Relaxed structures: YGa2N3

Hydrostatic pressure was applied to YGa2N3. The atoms and the lattice relaxed at each pressure.

YGa2N3 (Cm), at 2.5 GPa, relaxed in PBEsol (VASP):
{"group": "Cm", "cell": {"a": 12.155, "b": 3.37, "c": 7.953, "beta": 104.5}, "sites": [["Ga", "2a", 0.0585, 0, 0.6273], ["Ga", "2a", 0.2281, 0.5, 0.9384], ["Ga", "2a", 0.3819, 0, 0.2762], ["Ga", "2a", 0.453, 0, 0.8888], ["N", "2a", 0.1024, 0.5, 0.0432], ["N", "2a", 0.1477, 0.5, 0.6862], ["N", "2a", 0.2577, 0, 0.3797], ["N", "2a", 0.3266, 0, 0.0134], ["N", "2a", 0.4455, 0.5, 0.7637], ["N", "2a", 0.4654, 0.5, 0.3753], ["Y", "2a", 0.0935, 0, 0.2071], ["Y", "2a", 0.2897, 0.5, 0.5506]]}

YGa2N3 (Cm), at 5 GPa, relaxed in PBEsol (VASP):
{"group": "Cm", "cell": {"a": 12.057, "b": 3.353, "c": 7.934, "beta": 104.83}, "sites": [["Ga", "2a", 0.0591, 0, 0.6277], ["Ga", "2a", 0.2299, 0.5, 0.9391], ["Ga", "2a", 0.381, 0, 0.2771], ["Ga", "2a", 0.4539, 0, 0.8879], ["N", "2a", 0.1043, 0.5, 0.0434], ["N", "2a", 0.1484, 0.5, 0.6872], ["N", "2a", 0.2553, 0, 0.3778], ["N", "2a", 0.3289, 0, 0.0147], ["N", "2a", 0.4457, 0.5, 0.7638], ["N", "2a", 0.4642, 0.5, 0.3774], ["Y", "2a", 0.0902, 0, 0.2046], ["Y", "2a", 0.2891, 0.5, 0.5493]]}

YGa2N3 (Cm), at 7.5 GPa, relaxed in PBEsol (VASP):
{"group": "Cm", "cell": {"a": 11.944, "b": 3.338, "c": 7.929, "beta": 105.3}, "sites": [["Ga", "2a", 0.0598, 0, 0.6282], ["Ga", "2a", 0.2323, 0.5, 0.9402], ["Ga", "2a", 0.3799, 0, 0.2787], ["Ga", "2a", 0.455, 0, 0.8865], ["N", "2a", 0.1067, 0.5, 0.0437], ["N", "2a", 0.1493, 0.5, 0.6889], ["N", "2a", 0.2523, 0, 0.3756], ["N", "2a", 0.3319, 0, 0.0167], ["N", "2a", 0.4459, 0.5, 0.7636], ["N", "2a", 0.4632, 0.5, 0.3798], ["Y", "2a", 0.0858, 0, 0.2007], ["Y", "2a", 0.288, 0.5, 0.5474]]}
